Crystal record: NaHTe (C2)

This crystal was derived from NaHS (C2) by replacing S by Te.

The geometry is from PBEsol (Quantum ESPRESSO, 40 Ry cutoff) under symmetry constraints. Single-point runs followed with the hybrid HSE06 (VASP) and the hybrid HSEsol (VASP). Values from the machine-learned potential PET-OMAD-S follow a separate relaxation.

Computing times, on virtual CPUs of a shared Intel Xeon server
Method | k-points | One run
PBEsol (Quantum ESPRESSO) | 6×6×4 | 2.1 min on 1 CPU
r2SCAN (VASP) | 6×6×4 | not given
HSEsol (VASP) | 4×4×2 | not given
HSE06 (VASP) | 4×4×2 | not given
HSE06+BSE (VASP) | 6×6×4 | not given
PET-OMAD-S | n/a | under 1 s on 1 CPU
One run is the wall time to compute the 6-atom cell from scratch, at fixed geometry with those k-points, plus any analysis of its bands, orbitals and charges, which differs between methods. The time of a method with +BSE in its name includes its semilocal bands and screening, but not the run whose gap it borrows.

Spin-orbit coupling is left out of the properties listed below, though the crystal holds Te. HSEsol is HSE06's screened hybrid on PBEsol in place of PBE.

{"space_group": "C2 (No. 5)", "abc_angstrom": [6.682, 6.737, 8.146], "angles": [90, 91.34, 90], "sites": [["H", "4c", 0.4385, 0.0817, 0.2616], ["Na", "2a", 0, 0.0097, 0], ["Na", "2b", 0, 0.0242, 0.5], ["Te", "4c", 0.2584, 0.2581, 0.2499]]}

Na has 4 Te at 3.12 to 3.13 Å.

At 0 K, PBEsol finds almost no stiffness against one strain. r2SCAN in the program VASP relaxes the crystal into a higher symmetry, or very nearly so.

Property | Method and value
Band gap (eV) | PBEsol gives 2.24, HSE06 gives 3.28, HSEsol gives 3.16
Formation energy (eV/atom) | PBEsol gives −0.343, PET-OMAD-S gives −0.348
Volume per atom (Å³) | PBEsol gives 30.55, PET-OMAD-S gives 29.72
Mean static permittivity | PBEsol gives 5.5
Bulk modulus (GPa) | PET-OMAD-S gives 9
Harmonic-mean electron mass (m_e) | PBEsol gives 0.423
Mean electronic permittivity | PBEsol gives 3.34
Highest TO phonon at Γ (cm⁻¹) | PBEsol gives 2005, PET-OMAD-S gives 1992

In PBEsol the gap is indirect; the valence edge is mainly Te p. EV93 in the program VASP disagrees on the harmonic-mean electron mass, giving 0.619 m_e. Excitons were added by the Bethe-Salpeter equation (HSE06+BSE, in VASP), on r2SCAN bands moved rigidly to the gap of HSE06. In tests, such excitons' binding energies lay 10 to 90% above those of published calculations. The ions are held still. In a polar crystal their screening weakens the real binding, at times severalfold if it is well under 1 eV. HSE06's gap is often 1 to 3 eV too narrow in a wide-gap crystal, and about 1 eV in a thin film, which puts the excitons too low by as much, and an index up to 15% too high. In HSE06+BSE, the lowest direct exciton's binding energy is 1.00 eV and the lowest bright exciton's energy is 2.42 eV. The binding energy counts from the smallest direct gap, and that exciton is dark or weak.